Monoclinic In6Ga4AsP5Sb4 from first principles

This crystal was built from In3Ga2As3Sb2 (I-4m2; itself made from InAs by substitution) by replacing 83.3% of the As by P in an ordered pattern.

VASP relaxed the cell in r2SCAN, with PBE PAW potentials (P, Ga_d, As, In_d, Sb), a 450 eV cutoff, Gaussian smearing of 0.02 eV. That geometry also served for the hybrid HSE06 (VASP). A copy was also relaxed with PBEsol (VASP).

Computing times, on virtual CPUs of a shared Intel Xeon server
Method | k-points | One run
r2SCAN (VASP) | 3×3×3 | 3.9 min on 8 CPUs
PBEsol (VASP) | 3×3×3 | 5.6 min on 2 CPUs
HSE06 (VASP) | 2×2×2 | 8.5 min on 16 CPUs
One run is the wall time to compute the 20-atom cell from scratch, at fixed geometry with those k-points, plus any analysis of its bands, orbitals and charges, which differs between methods.

Spin-orbit coupling is left out of the properties listed below, though the crystal holds Sb. The formation energy's elemental references include orthorhombic P.

The crystal is monoclinic (C2). Its primitive cell in POSCAR format:
In6Ga4AsP5Sb4
1.0
4.242 0 -4.242
-4.2428 0 -4.2428
-2.1214 15.0929 -2.1214
Ga P As In Sb
4 5 1 6 4
Direct
0.7488 0.7078 0.0844
0.2512 0.2078 0.0844
0.7518 0.2903 0.9169
0.2482 0.7928 0.9169
0 0.9994 0.0013
0.5 0.5 0.0001
0.5 0.7018 0.5965
0 0.7994 0.4011
0.5 0.2995 0.401
0 0.2012 0.5976
0.7438 0.8959 0.6965
0.2562 0.4076 0.6965
0.7459 0.5053 0.4974
0.2541 0.9972 0.4974
0.7515 0.0988 0.3047
0.2485 0.5965 0.3047
0.5 0.9064 0.1872
0 0.407 0.186
0 0.5927 0.8145
0.5 0.0926 0.8148

At 0 K, the machine-learned potential PET-OMat-S finds no imaginary vibration in a supercell of 80 atoms.

Method | Band gap (eV) | Formation energy (eV/atom) | Volume per atom (Å³)
r2SCAN | 0.23 | −0.275 | 27.16
HSE06 | 0.55 | n/a | n/a
PBEsol | 0.00 | −0.133 | 26.87

The r2SCAN gap is so narrow that the bands may be crossed or inverted.